Crystal record: K2La2Si3O10 (I4/mmm)

This crystal was derived from Na2La2Ti3O10 (I4/mmm) by replacing Ti by Si, then replacing Na by K.

Method
The geometry is from r2SCAN (our DFT code, 500 eV cutoff) under symmetry constraints. Single-point runs followed with the hybrid PBE0 (our DFT code). Values from PBEsol (our DFT code) follow a separate relaxation.

Computing times, on virtual CPUs of a shared Intel Xeon (Granite Rapids) server
Method | k-points | One run
r2SCAN (our DFT code) | 6×6×6 | 2.4 min on 1 CPU
r2SCAN (VASP) | 6×6×6 | not given
PBEsol (our DFT code) | 6×6×6 | 73 s on 1 CPU
PBE0 (our DFT code) | 3×3×3 | 2.1 min on 1 CPU
One run is the wall time to compute the 17-atom cell from scratch, at fixed geometry with those k-points, plus any analysis of its bands, orbitals and charges, which differs between methods.

The PBE0 k-mesh misses a band edge, which was reached by a step of 0.44 eV along the r2SCAN bands.

Structure
The crystal is tetragonal (I4/mmm). Its primitive cell in POSCAR format:
K2La2Si3O10
1.0
0 -3.5811 0
-3.5811 0 0
1.7906 -1.7906 -15.2883
O K Si La
10 2 3 2
Direct
0.3721 0.1279 0.2558
0.8721 0.6279 0.2558
0.6279 0.8721 0.7442
0.1279 0.3721 0.7442
0.8042 0.1958 0.3916
0.1958 0.8042 0.6084
0.5 0 0
0.0577 0.9423 0.8846
0.9423 0.0577 0.1154
0 0.5 0
0.7121 0.2879 0.5759
0.2879 0.7121 0.4241
0.8563 0.1437 0.2874
0.1437 0.8563 0.7126
0 0 0
0.5688 0.4312 0.8624
0.4312 0.5688 0.1376

Properties
Method | Band gap (eV) | Formation energy (eV/atom) | Volume per atom (Å³) | Bulk modulus (GPa)
r2SCAN | 3.32 | −2.928 | 11.53 | n/a
PBE0 | 5.06 | n/a | n/a | n/a
PBEsol | 2.68 | −2.801 | 11.42 | 122

In r2SCAN the gap is indirect; the valence edge is mainly O p; the conduction edge is mainly Si s and O s. mBJ in the program VASP has no result, as it failed a test of convergence.

Stability
At 0 K, PBEsol finds no imaginary vibration at the zone centre, though the machine-learned potential MACE-MPA-0 finds it unstable, with imaginary vibration in a supercell of 68 atoms (down to 255i cm⁻¹).